RbCuMnF6 (P-1)

The starting structure is that of CsCuFeF6 (Imma), with Fe replaced by Mn, and Cs replaced by Rb.

Method
VASP relaxed the atoms and the lattice in PBE+U, with PBE PAW potentials (F, Mn_pv, Cu, Rb_sv), a 520 eV cutoff, Gaussian smearing of 0.05 eV, U = 3.9 eV on Mn d and 4×4×4 k-points along the computed cell's own vectors. r2SCAN was run once at that geometry, with no U, from the same starting spins. The spins are collinear and spin–orbit coupling is left out, so no moment has an orbital part. An atom's moment is the part within a sphere round it, so the atoms' moments needn't add up to the cell's. In a test, such moments on V to Ni lay typically 0.2 to 0.4 μB from measured ordered moments. In a test, a search of spin orders like the one below ended with antiparallel spins for three in four known antiferromagnets, and with parallel ones for seven in eight ferromagnets.

Computing times, on virtual CPUs of a shared server
Method | k-points | Work | Runs | Total CPU time
PBE+U (VASP) | 4×4×4 | 1 cell of 18 atoms, relaxed | 31 | 27 h
r2SCAN (VASP) | 4×4×4 | 1 cell of 18 atoms, fixed geometry | 1 | 2.4 h
A total includes any relaxation, mostly from another method's geometry, and further runs for band edges, spin states, other properties or references, whose cells and meshes can differ.

A machine-learned potential finds that the relaxed structure, once disturbed, distorts and gains about 14 meV per atom or more. The PBE+U formation energy is against the pure elements, each relaxed by the same method but with no U on Mn. It includes the fitted corrections of Wang et al. (2021) that the Materials Project uses: −0.462 eV for each F and −1.668 eV for each Mn. In a test on known compounds, such values lay typically 0.05 eV per atom from measured enthalpies, and over 0.18 in one case of ten. It doesn't show whether the crystal is stable against other compounds.

Results
Property | Method and value
Net spin moment of the 18-atom cell | PBE+U gives 0.00 μB, r2SCAN gives 0.00 μB
Formation energy | PBE+U gives −2.577 eV/atom
Volume | PBE+U gives 16.21 Å³ per atom

In PBE+U the state given has antiparallel spins that cancel, and a gap at the computed k-points. Its spins started with sizes of 5 μB on Mn and 1 μB on Cu. The crystal was first relaxed from a start with parallel spins, and two other patterns of signs were then tried at that geometry. The lower lay 21 meV per atom of Cu or Mn below the first state, so it was relaxed in its turn and is the one given. The first had parallel spins, with a net moment of 9.69 μB for this cell. An order that wasn't tried may lie lower. The relaxation kept the symmetry of the atoms and their starting spins. Any distortions of under 0.02 Å were then averaged out. The crystal started in the space group Imma and ended in P-1. That change may belong to this one state at 0 K, and need not be seen in a sample.

Structure
The crystal is triclinic (P-1). Its 18-atom cell in extended XYZ format, in Å:
18
Lattice="-3.3427 3.787 5.399 3.518 -3.7478 5.4877 3.482 3.8735 -5.3697" pbc="T T T"
F 0.03 5.606 0.722
F 3.614 1.698 2.05
F 2.02 3.714 4.665
F 1.545 4.264 -1.049
F 1.102 -0.327 9.242
F 2.112 0.579 4.039
F 3.628 -1.694 4.794
F 0.043 2.215 3.467
F 1.637 0.199 0.852
F 2.112 -0.352 6.566
F 2.556 4.239 -3.726
F 1.545 3.334 1.478
Mn 0.07 3.83 0.015
Mn 0 0 0
Cu -1.671 1.894 2.699
Cu 1.829 1.956 2.758
Rb 0.25 1.917 6.499
Rb 3.407 1.995 -0.982

Spin moments in μB, in the same order of atoms:
PBE+U: −0.03 0.01 0.01 0.00 0.04 −0.03 −0.03 0.01 0.01 0.00 0.04 −0.03 3.81 −3.84 0.67 −0.63 0.00 0.00
r2SCAN: −0.02 0.01 −0.01 0.01 0.02 −0.01 −0.02 0.01 −0.01 0.01 0.02 −0.01 3.71 −3.74 0.76 −0.71 0.00 0.00